Relaxed structures: CuGaO2

In CuGaO2, every Ga atom was replaced by Al, Sc or In. Each began in the structure of CuGaO2, and the atoms and the lattice relaxed within its symmetry.

CuInO2 (P63/mmc), relaxed in LDA (CP2K):
{"group": "P6_3/mmc", "cell": {"a": 3.292, "c": 11.464}, "sites": [["Cu", "2c", "1/3", "2/3", 0.25], ["In", "2a", 0, 0, 0], ["O", "4f", "1/3", "2/3", 0.0917]]}

CuAlO2 (P63/mmc), held on the lattice of CuGaO2, relaxed in LDA (CP2K):
{"group": "P6_3/mmc", "cell": {"a": 2.951, "c": 11.378}, "sites": [["Al", "2a", 0, 0, 0], ["Cu", "2c", "1/3", "2/3", 0.25], ["O", "4f", "1/3", "2/3", 0.0838]]}
